Crystal record: Ta2AlC (R3m)

This crystal was derived from V2AlC (R3m) by replacing V by Ta.

Method
Our DFT code relaxed the cell in r2SCAN, with our DFT code's soft PAW datasets, plane waves to 500 eV, Gaussian smearing of 0.1 eV. A copy was also relaxed with PBEsol (our DFT code).

Computing times, on virtual CPUs of a shared AMD EPYC server
Method | k-points | One run
r2SCAN (our DFT code) | 15×15×15 | 96 s on 1 CPU
PBEsol (our DFT code) | 15×15×15 | 52 s on 1 CPU
SCAN (VASP) | 15×15×15 | not given
HSE06 (our DFT code) | 12×12×12 | 50 s on 8 CPUs
RPA@r2SCAN (VASP) | n/a | not given
One run is the wall time to compute the 4-atom cell from scratch, at fixed geometry with those k-points, plus any analysis of its bands, orbitals and charges, which differs between methods. The RPA's time for a cell covers about twenty starts of its program, on the primitive cell and several k-meshes, which count as one run.

The formation energy's elemental references include diamond-cubic C. The plasma energy is the unscreened one, from the bands' slopes on the Fermi surface, which was sampled on a fine grid of its own, and not on the k-mesh. It is not the plasmon's energy, which is shifted by transitions between bands. Among metals that have been measured, Drude fits to optical data mostly come within 10% of such values for simple and noble metals. They are up to about 40% lower for transition metals and their compounds, and lower still for strongly correlated ones. The mean over directions is a root mean square, and can be far from the value in any one direction: here the values in the basal plane and along c differ by a factor of up to 2.4. Spin-orbit coupling can matter with Ta: in tests on metals with 5d elements, it lowered the plasma energy by 5% typically and 17% at most. The resistivity is only the part that phonons cause in a perfect, ordered crystal, by the Boltzmann equation with harmonic phonons and no thermal expansion. In tests, half of 74 compounds measured 1.1 to 2 times r2SCAN's value, or 1.2 to 2.1 times PBEsol's, in part from their defects. A quarter measured more, carbides often several times as much, and a few about a third less than was computed. Spin-orbit coupling is left out, and can matter with Ta: in tests with Ta, W, Re, Ir and Pt, leaving it out put the resistivity 4 to 36% low. The mean over directions is the inverse of the mean conductivity, and is near a polycrystal's value.

Structure
data_Ta2AlC
_symmetry_space_group_name_H-M 'R3m'
_symmetry_Int_Tables_number 160
_cell_length_a 3.068
_cell_length_b 3.068
_cell_length_c 21.009
_cell_angle_alpha 90
_cell_angle_beta 90
_cell_angle_gamma 120
loop_
_atom_site_label
_atom_site_fract_x
_atom_site_fract_y
_atom_site_fract_z
C1 0 0 0.6104
Al1 0 0 0.4425
Ta1 0 0 0.0037
Ta2 0 0 0.2165

Properties
Method | Formation energy (eV/atom) | Volume per atom (Å³) | Resistivity from phonons at 300 K (mean over directions), in μΩ cm | Drude plasma energy (mean over directions), in eV
r2SCAN | −0.608 | 14.27 | 13.6 | 5.07
PBEsol | −0.573 | 14.12 | 13.1 | 5.03

It has no band gap in r2SCAN, and the states at the Fermi level are mainly Ta d. It has none in HSE06 either.

Experiment
A sample of this composition has been made, with a cell that fits P63/mmc (Scabarozi et al., 2009).

Stability
At 0 K, r2SCAN finds no imaginary vibration in a supercell of 500 atoms. The RPA's numerical error is about 5 meV per atom in a crystal with a clear gap and 15 in one without, or at times three times that, so it doesn't resolve smaller differences. In RPA@r2SCAN (VASP), at the r2SCAN geometry, this crystal's formation energy from the elements is −0.591 eV/atom.